Relaxed structures: CsCl

One point defect at a time was put into CsCl: Cs vacancy; Cs interstitial; O interstitial. The perfect cell has 32 atoms. Its lattice was held, and the atoms relaxed.

A neutral Cs vacancy in CsCl (Pm-3m), 32-atom cell, spin-polarized, relaxed in PBEsol (Quantum ESPRESSO):
{"group": "Fm-3m", "cell": {"a": 16.251}, "sites": [["Cl", "32f", 0.1245, 0.1245, 0.3755], ["Cl", "32f", 0.1293, 0.1293, 0.1293], ["Cs", "4b", 0, 0, 0.5], ["Cs", "8c", 0.25, 0.25, 0.25], ["Cs", "24d", 0, 0.25, 0.25], ["Cs", "24e", 0, 0, 0.2361]]}

A neutral Cs interstitial in CsCl (Pm-3m), 32-atom cell, spin-polarized, relaxed in PBEsol (Quantum ESPRESSO):
{"group": "Fmm2", "cell": {"a": 16.251, "b": 16.251, "c": 16.251}, "sites": [["Cl", "8d", 0.1128, 0, 0.4975], ["Cl", "8d", 0.1227, 0, 0.7507], ["Cl", "8d", 0.1232, 0, 0.2455], ["Cl", "8d", 0.1816, 0, 0.9995], ["Cl", "16e", 0.1228, 0.2475, 0.998], ["Cl", "16e", 0.1292, 0.2493, 0.2481], ["Cs", "4a", 0, 0, 0.9965], ["Cs", "8c", 0, 0.1211, 0.3758], ["Cs", "8c", 0, 0.1213, 0.619], ["Cs", "8c", 0, 0.1437, 0.1413], ["Cs", "8c", 0, 0.1448, 0.8532], ["Cs", "16e", 0.2427, 0.128, 0.6269], ["Cs", "16e", 0.2427, 0.1277, 0.371]]}

A neutral O interstitial in CsCl (Pm-3m), 32-atom cell, relaxed in PBEsol (Quantum ESPRESSO):
{"group": "I4mm", "cell": {"a": 11.491, "c": 16.251}, "sites": [["Cl", "2a", 0, 0, 0.1387], ["Cl", "2a", 0, 0, 0.3819], ["Cl", "2a", 0, 0, 0.6385], ["Cl", "2a", 0, 0, 0.8464], ["Cl", "4b", 0, 0.5, 0.1255], ["Cl", "4b", 0, 0.5, 0.3779], ["Cl", "8c", 0.2485, 0.2485, 0.8761], ["Cl", "8c", 0.25, 0.25, 0.1269], ["Cs", "8d", 0, 0.2465, 0.0031], ["Cs", "8d", 0, 0.2485, 0.2534], ["Cs", "8d", 0, 0.2512, 0.5022], ["Cs", "8d", 0, 0.2619, 0.7481], ["O", "2a", 0, 0, 0.9491]]}
